Crystal record: Zn3PbTe4 (Pm-3m)

This crystal was modelled from PbTe (Fm-3m) by replacing 75% of the Pb by Hg in an ordered pattern, then replacing Hg by Zn.

How was it computed?
r2SCAN: meta-GGA DFT (VASP), gave the structure
PBEsol: plane-wave DFT (GPAW), relaxed for itself
MACE-MPA-0: machine-learned potential, relaxed for itself
TM: meta-GGA DFT (VASP), relaxed for itself

Computing times, on virtual CPUs of a shared Intel Xeon server
Method | k-points | One run
r2SCAN (VASP) | 6×6×6 | not given
r2SCAN (GPAW) | 6×6×6 | 2.9 min on 4 CPUs
PBEsol (GPAW) | 6×6×6 | 77 s on 2 CPUs
TM (VASP) | 6×6×6 | not given
SCAN (VASP) | 6×6×6 | not given
HSE06 (VASP) | 3×3×3 | not given
MACE-MPA-0 | n/a | under 1 s on 1 CPU
One run is the wall time to compute the 8-atom cell from scratch, at fixed geometry with those k-points, plus any analysis of its bands, orbitals and charges, which differs between methods.

A machine-learned potential finds that this structure, once disturbed, distorts and gains at least 200 meV per atom. TM is Tao and Mo's meta-GGA, which comes from an expansion of the density matrix. The density of states is a broadened average over interpolated bands, and can be 20% or more from the value at the Fermi level itself.

Where are the atoms?
The crystal is cubic (Pm-3m). Its primitive cell in POSCAR format:
Zn3PbTe4
1.0
-5.9687 0 0
0 0 5.9687
0 5.9687 0
Te Zn Pb
4 3 1
Direct
0.5 0.5 0.5
0.5 0 0
0 0.5 0
0 0 0.5
0 0 0
0 0.5 0.5
0.5 0 0.5
0.5 0.5 0

What does the calculation predict?
Property | r2SCAN | PBEsol | MACE-MPA-0 | TM
Formation energy (eV/atom) | −0.197 | −0.115 | −0.157 | −0.096
Volume per atom (Å³) | 26.58 | 25.46 | 27.44 | 25.45
Bulk modulus (GPa) | n/a | 57 | 44 | n/a
Density of states at E_F (states/eV per atom) | 0.23 | 0.26 | n/a | 0.25
Shear modulus (GPa) | n/a | 27 | 20 | n/a
Debye temperature from elasticity (K) | n/a | 213 | 186 | n/a

It has no band gap in r2SCAN. Local-orbital vdW-DF2 in the program SIESTA disagrees on the volume per atom, giving 31.40 Å³.

What is known of its stability?
At 0 K, MACE-MPA-0 finds it unstable, with imaginary vibration at the zone centre (down to 60i cm⁻¹).